Relaxed structures: CdTiO3

In CdTiO3, a fraction x of the Ti atoms was replaced by Sn. Every composition used one cell of 10 atoms with 2 of these sites, and the atoms and the lattice relaxed.

Cd2TiSnO6 (R3), relaxed in PBE (Quantum ESPRESSO):
{"group": "R3", "cell": {"a": 5.432, "c": 15.121}, "sites": [["Cd", "3a", 0, 0, 0.3638], ["Cd", "3a", 0, 0, 0.6331], ["O", "9b", 0.0034, 0.6183, 0.4259], ["O", "9b", 0.0585, 0.3639, 0.9087], ["Sn", "3a", 0, 0, 0.8482], ["Ti", "3a", 0, 0, 0.1508]]}
